Relaxed structures: TiCu3Al2

One point defect at a time was put into TiCu3Al2: Al vacancy; Ti vacancy; Al-on-Cu antisite (11-fold site). The perfect cell has 48 atoms. Its lattice was held, and the atoms relaxed.

A neutral Al vacancy in TiCu3Al2 (P63/mmc), 48-atom cell, relaxed in r2SCAN:
{"group": "P3m1", "cell": {"a": 8.207, "c": 11.098}, "sites": [["Al", "1a", 0, 0, 0.9036], ["Al", "1c", "2/3", "1/3", 0.079], ["Al", "1c", "2/3", "1/3", 0.4059], ["Al", "3d", 0.0006, 0.5003, 0.8922], ["Al", "3d", 0.0033, 0.5017, 0.5922], ["Al", "3d", 0.1492, 0.2985, 0.0989], ["Al", "3d", 0.1501, 0.3002, 0.3943], ["Cu", "1a", 0, 0, 0.2491], ["Cu", "1a", 0, 0, 0.5495], ["Cu", "1b", "1/3", "2/3", 0.4883], ["Cu", "1b", "1/3", "2/3", 0.9961], ["Cu", "1c", "2/3", "1/3", 0.6324], ["Cu", "1c", "2/3", "1/3", 0.8522], ["Cu", "3d", 0.0095, 0.5048, 0.3594], ["Cu", "3d", 0.0101, 0.5051, 0.1253], ["Cu", "3d", 0.162, 0.324, 0.6276], ["Cu", "3d", 0.1652, 0.3304, 0.8596], ["Cu", "3d", 0.3379, 0.1689, 0.9885], ["Cu", "3d", 0.3436, 0.1718, 0.4977], ["Ti", "1b", "1/3", "2/3", 0.2445], ["Ti", "1b", "1/3", "2/3", 0.7423], ["Ti", "3d", 0.3247, 0.1624, 0.741], ["Ti", "3d", 0.3621, 0.181, 0.2439]]}

A neutral Al vacancy in TiCu3Al2 (P63/mmc), 48-atom cell, relaxed in PBEsol:
{"group": "P3m1", "cell": {"a": 8.191, "c": 11.029}, "sites": [["Al", "1a", 0, 0, 0.9011], ["Al", "1c", "2/3", "1/3", 0.0811], ["Al", "1c", "2/3", "1/3", 0.4035], ["Al", "3d", 0.0009, 0.5004, 0.8911], ["Al", "3d", 0.0036, 0.5018, 0.5934], ["Al", "3d", 0.1486, 0.2972, 0.3937], ["Al", "3d", 0.1495, 0.299, 0.0993], ["Cu", "1a", 0, 0, 0.2459], ["Cu", "1a", 0, 0, 0.5566], ["Cu", "1b", "1/3", "2/3", 0.4882], ["Cu", "1b", "1/3", "2/3", 0.9962], ["Cu", "1c", "2/3", "1/3", 0.6319], ["Cu", "1c", "2/3", "1/3", 0.8521], ["Cu", "3d", 0.0102, 0.5051, 0.126], ["Cu", "3d", 0.0104, 0.5052, 0.3591], ["Cu", "3d", 0.1625, 0.3251, 0.6284], ["Cu", "3d", 0.1653, 0.3305, 0.8593], ["Cu", "3d", 0.3384, 0.1692, 0.988], ["Cu", "3d", 0.3435, 0.1717, 0.4979], ["Ti", "1b", "1/3", "2/3", 0.2444], ["Ti", "1b", "1/3", "2/3", 0.7423], ["Ti", "3d", 0.3246, 0.1623, 0.7407], ["Ti", "3d", 0.3612, 0.1806, 0.2437]]}

A neutral Ti vacancy in TiCu3Al2 (P63/mmc), 48-atom cell, relaxed in r2SCAN:
{"group": "P-6m2", "cell": {"a": 8.207, "c": 11.098}, "sites": [["Al", "2g", 0, 0, 0.1585], ["Al", "2h", "1/3", "2/3", 0.3438], ["Al", "6n", 0.3338, 0.1669, 0.3406], ["Al", "6n", 0.5021, 0.0042, 0.1519], ["Cu", "2g", 0, 0, 0.388], ["Cu", "2h", "1/3", "2/3", 0.1116], ["Cu", "2i", "2/3", "1/3", 0.2513], ["Cu", "6n", 0.1676, 0.3352, 0.249], ["Cu", "6n", 0.3303, 0.1652, 0.1107], ["Cu", "6n", 0.5007, 0.0013, 0.3878], ["Ti", "1f", "2/3", "1/3", 0.5], ["Ti", "3j", 0.1661, 0.3322, 0], ["Ti", "3k", 0.1665, 0.333, 0.5]]}

A neutral Ti vacancy in TiCu3Al2 (P63/mmc), 48-atom cell, relaxed in PBEsol:
{"group": "P-6m2", "cell": {"a": 8.191, "c": 11.029}, "sites": [["Al", "2h", "1/3", "2/3", 0.1563], ["Al", "2i", "2/3", "1/3", 0.3459], ["Al", "6n", 0.1665, 0.333, 0.3426], ["Al", "6n", 0.3284, 0.1642, 0.1488], ["Cu", "2g", 0, 0, 0.2515], ["Cu", "2h", "1/3", "2/3", 0.3878], ["Cu", "2i", "2/3", "1/3", 0.112], ["Cu", "6n", 0.1683, 0.3367, 0.1109], ["Cu", "6n", 0.3321, 0.166, 0.3875], ["Cu", "6n", 0.5011, 0.0023, 0.2489], ["Ti", "1b", 0, 0, 0.5], ["Ti", "3j", 0.001, 0.5005, 0], ["Ti", "3k", 0.0006, 0.5003, 0.5]]}

A neutral Al-on-Cu antisite (11-fold site) in TiCu3Al2 (P63/mmc), 48-atom cell, relaxed in r2SCAN:
{"group": "P3m1", "cell": {"a": 8.207, "c": 11.098}, "sites": [["Al", "1a", 0, 0, 0.1379], ["Al", "1a", 0, 0, 0.5966], ["Al", "1a", 0, 0, 0.8812], ["Al", "1c", "2/3", "1/3", 0.0883], ["Al", "1c", "2/3", "1/3", 0.407], ["Al", "3d", 0.0011, 0.5005, 0.5941], ["Al", "3d", 0.1666, 0.3332, 0.4073], ["Al", "3d", 0.1743, 0.3485, 0.0935], ["Al", "3d", 0.501, 0.002, 0.9069], ["Cu", "1a", 0, 0, 0.3629], ["Cu", "1b", "1/3", "2/3", 0.501], ["Cu", "1b", "1/3", "2/3", 0.9944], ["Cu", "1c", "2/3", "1/3", 0.6366], ["Cu", "1c", "2/3", "1/3", 0.8592], ["Cu", "3d", 0.0009, 0.5005, 0.3632], ["Cu", "3d", 0.1663, 0.3327, 0.6401], ["Cu", "3d", 0.1675, 0.3349, 0.8627], ["Cu", "3d", 0.3219, 0.1609, 0.0002], ["Cu", "3d", 0.332, 0.166, 0.5011], ["Cu", "3d", 0.5018, 0.0037, 0.1412], ["Ti", "1b", "1/3", "2/3", 0.2517], ["Ti", "1b", "1/3", "2/3", 0.7503], ["Ti", "3d", 0.3366, 0.1683, 0.2512], ["Ti", "3d", 0.3389, 0.1694, 0.7494]]}

A neutral Al-on-Cu antisite (11-fold site) in TiCu3Al2 (P63/mmc), 48-atom cell, relaxed in PBEsol:
{"group": "P3m1", "cell": {"a": 8.191, "c": 11.029}, "sites": [["Al", "1a", 0, 0, 0.1388], ["Al", "1a", 0, 0, 0.5979], ["Al", "1a", 0, 0, 0.88], ["Al", "1c", "2/3", "1/3", 0.0902], ["Al", "1c", "2/3", "1/3", 0.4048], ["Al", "3d", 0.0011, 0.5005, 0.5961], ["Al", "3d", 0.1666, 0.3332, 0.4054], ["Al", "3d", 0.1743, 0.3487, 0.095], ["Al", "3d", 0.501, 0.002, 0.9048], ["Cu", "1a", 0, 0, 0.3635], ["Cu", "1b", "1/3", "2/3", 0.501], ["Cu", "1b", "1/3", "2/3", 0.9942], ["Cu", "1c", "2/3", "1/3", 0.6364], ["Cu", "1c", "2/3", "1/3", 0.8592], ["Cu", "3d", 0.0009, 0.5004, 0.3633], ["Cu", "3d", 0.1663, 0.3327, 0.6401], ["Cu", "3d", 0.1674, 0.3348, 0.8629], ["Cu", "3d", 0.3222, 0.1611, 0], ["Cu", "3d", 0.3321, 0.166, 0.501], ["Cu", "3d", 0.5019, 0.0038, 0.1413], ["Ti", "1b", "1/3", "2/3", 0.2517], ["Ti", "1b", "1/3", "2/3", 0.7503], ["Ti", "3d", 0.3366, 0.1683, 0.2512], ["Ti", "3d", 0.3387, 0.1694, 0.7494]]}
